Sc6GeSe2S3 (C2/m)

The starting structure is a calculated one from the Alexandria database (agm004594426).

How was it computed?
We optimised the atoms and lattice with plane-wave r2SCAN in our DFT code, keeping the symmetry. We then ran the hybrid HSE06 (our DFT code) on the result. For comparison we relaxed it with PBEsol (our DFT code).

Computing times, on virtual CPUs of a shared Intel Xeon server
Method | k-points | One run
r2SCAN (our DFT code) | 6×6×5 | 98 s on 2 CPUs
r2SCAN (VASP) | 6×6×5 | not given
PBEsol (our DFT code) | 6×6×5 | 2.1 min on 1 CPU
r2SCAN (our DFT code, second run) | 6×6×5 | 96 s on 2 CPUs
r2SCAN-L (VASP) | 6×6×5 | not given
HSE06 (our DFT code) | 6×6×5 | 1.8 min on 8 CPUs
HSEsol (our DFT code) | 6×6×5 | 2 min on 8 CPUs
One run is the wall time to compute the 12-atom cell from scratch, at fixed geometry with those k-points, plus any analysis of its bands, orbitals and charges, which differs between methods.

The formation energy's elemental references include the S8 molecule. HSE06 tends to make a metal's bands too wide and its moments too large, so a GGA is often nearer to measurement. The density of states is a broadened average over interpolated bands, and can be 20% or more from the value at the Fermi level itself.

Where are the atoms?
data_Sc6GeSe2S3
_symmetry_space_group_name_H-M 'C2/m'
_symmetry_Int_Tables_number 12
_cell_length_a 6.549
_cell_length_b 11.344
_cell_length_c 6.554
_cell_angle_alpha 90
_cell_angle_beta 109.46
_cell_angle_gamma 90
loop_
_atom_site_label
_atom_site_fract_x
_atom_site_fract_y
_atom_site_fract_z
S1 0 0.5 0.5
S2 0 0.1702 0.5
Sc1 0.2329 0 0.7378
Sc2 0.2476 0.1604 0.263
Ge1 0 0 0
Se1 0 0.3335 0

What does the calculation predict?
Formation energy (eV/atom): r2SCAN gives −1.876, PBEsol gives −1.743
Volume per atom (Å³): r2SCAN gives 19.13, PBEsol gives 18.42
Bulk modulus (GPa): PBEsol gives 97
Density of states within 0.4 eV of E_F (states/eV per atom): r2SCAN gives 0.45, HSE06 gives 0.36, PBEsol gives 0.44
Shear modulus (GPa): PBEsol gives 58
Debye temperature from elasticity (K): PBEsol gives 451

It has no band gap in r2SCAN, and the states at the Fermi level are mainly Sc d. It has none in HSE06 or HSEsol either.

What is known of its stability?
At 0 K, PBEsol finds no imaginary vibration at the zone centre.